Relaxed structures: SnSi2Ge3

One point defect at a time was put into SnSi2Ge3: Sn-on-Si antisite (site 1 of 2); Si-on-Ge antisite (next to 4 Si); Si-on-Ge antisite (next to 3 Si and 1 Sn). The perfect cell has 24 atoms. Its lattice was held, and the atoms relaxed.

A neutral Sn-on-Si antisite (site 1 of 2) in SnSi2Ge3 (P3m1), 24-atom cell, relaxed in r2SCAN (VASP):
{"group": "P3m1", "cell": {"a": 8.105, "c": 9.973}, "sites": [["Ge", "1a", 0, 0, 0.7467], ["Ge", "1b", "1/3", "2/3", 0.0824], ["Ge", "1c", "2/3", "1/3", 0.4079], ["Ge", "3d", 0.0001, 0.5, 0.7703], ["Ge", "3d", 0.168, 0.336, 0.3978], ["Ge", "3d", 0.3503, 0.1752, 0.0888], ["Si", "1b", "1/3", "2/3", 0.3211], ["Si", "3d", 0.3368, 0.1684, 0.3284], ["Si", "3d", 0.5003, 0.0007, 0.0086], ["Sn", "1a", 0, 0, 0.0049], ["Sn", "1c", "2/3", "1/3", 0.6701], ["Sn", "3d", 0.1699, 0.3397, 0.6618]]}

A neutral Sn-on-Si antisite (site 1 of 2) in SnSi2Ge3 (P3m1), 24-atom cell, relaxed in PBEsol (GPAW):
{"group": "P3m1", "cell": {"a": 8.11, "c": 9.969}, "sites": [["Ge", "1a", 0, 0, 0.7469], ["Ge", "1b", "1/3", "2/3", 0.0821], ["Ge", "1c", "2/3", "1/3", 0.408], ["Ge", "3d", 0.0001, 0.5001, 0.7697], ["Ge", "3d", 0.168, 0.336, 0.3979], ["Ge", "3d", 0.3499, 0.175, 0.0887], ["Si", "1b", "1/3", "2/3", 0.3217], ["Si", "3d", 0.3366, 0.1683, 0.329], ["Si", "3d", 0.5002, 0.0003, 0.0088], ["Sn", "1a", 0, 0, 0.0052], ["Sn", "1c", "2/3", "1/3", 0.6697], ["Sn", "3d", 0.1699, 0.3398, 0.6613]]}

A neutral Si-on-Ge antisite (next to 4 Si) in SnSi2Ge3 (P3m1), 24-atom cell, relaxed in r2SCAN (VASP):
{"group": "P3m1", "cell": {"a": 8.105, "c": 9.973}, "sites": [["Ge", "1b", "1/3", "2/3", 0.4016], ["Ge", "1c", "2/3", "1/3", 0.7672], ["Ge", "3d", 0.1661, 0.3322, 0.7692], ["Ge", "3d", 0.3327, 0.1664, 0.3995], ["Ge", "3d", 0.5001, 0.0001, 0.0833], ["Si", "1a", 0, 0, 0.0836], ["Si", "1a", 0, 0, 0.3211], ["Si", "1c", "2/3", "1/3", 0.0068], ["Si", "3d", 0, 0.5, 0.3249], ["Si", "3d", 0.1646, 0.3292, 0.0085], ["Sn", "1b", "1/3", "2/3", 0.6679], ["Sn", "3d", 0.3327, 0.1664, 0.665]]}

A neutral Si-on-Ge antisite (next to 4 Si) in SnSi2Ge3 (P3m1), 24-atom cell, relaxed in PBEsol (GPAW):
{"group": "P3m1", "cell": {"a": 8.11, "c": 9.969}, "sites": [["Ge", "1b", "1/3", "2/3", 0.4019], ["Ge", "1c", "2/3", "1/3", 0.7669], ["Ge", "3d", 0.166, 0.3321, 0.7689], ["Ge", "3d", 0.3326, 0.1663, 0.3995], ["Ge", "3d", 0.5, 0, 0.0833], ["Si", "1a", 0, 0, 0.0835], ["Si", "1a", 0, 0, 0.3212], ["Si", "1c", "2/3", "1/3", 0.0074], ["Si", "3d", 0.0001, 0.5, 0.3254], ["Si", "3d", 0.1644, 0.3288, 0.0092], ["Sn", "1b", "1/3", "2/3", 0.6675], ["Sn", "3d", 0.3327, 0.1664, 0.6644]]}

A neutral Si-on-Ge antisite (next to 3 Si and 1 Sn) in SnSi2Ge3 (P3m1), 24-atom cell, relaxed in r2SCAN (VASP):
{"group": "P3m1", "cell": {"a": 8.105, "c": 9.973}, "sites": [["Ge", "1b", "1/3", "2/3", 0.7695], ["Ge", "1c", "2/3", "1/3", 0.0825], ["Ge", "3d", 0.1663, 0.3326, 0.084], ["Ge", "3d", 0.332, 0.166, 0.7676], ["Ge", "3d", 0.5001, 0.0002, 0.4007], ["Si", "1a", 0, 0, 0.3998], ["Si", "1b", "1/3", "2/3", 0.0088], ["Si", "1c", "2/3", "1/3", 0.3247], ["Si", "3d", 0.1647, 0.3294, 0.3259], ["Si", "3d", 0.3327, 0.1664, 0.0067], ["Sn", "1a", 0, 0, 0.6616], ["Sn", "3d", 0.0001, 0.5, 0.6662]]}

A neutral Si-on-Ge antisite (next to 3 Si and 1 Sn) in SnSi2Ge3 (P3m1), 24-atom cell, relaxed in PBEsol (GPAW):
{"group": "P3m1", "cell": {"a": 8.11, "c": 9.969}, "sites": [["Ge", "1b", "1/3", "2/3", 0.7692], ["Ge", "1c", "2/3", "1/3", 0.0824], ["Ge", "3d", 0.1663, 0.3325, 0.084], ["Ge", "3d", 0.332, 0.166, 0.7671], ["Ge", "3d", 0.5001, 0.0001, 0.4007], ["Si", "1a", 0, 0, 0.3998], ["Si", "1b", "1/3", "2/3", 0.0095], ["Si", "1c", "2/3", "1/3", 0.3252], ["Si", "3d", 0.1645, 0.329, 0.3265], ["Si", "3d", 0.3327, 0.1664, 0.0072], ["Sn", "1a", 0, 0, 0.6609], ["Sn", "3d", 0.0001, 0.5, 0.6655]]}
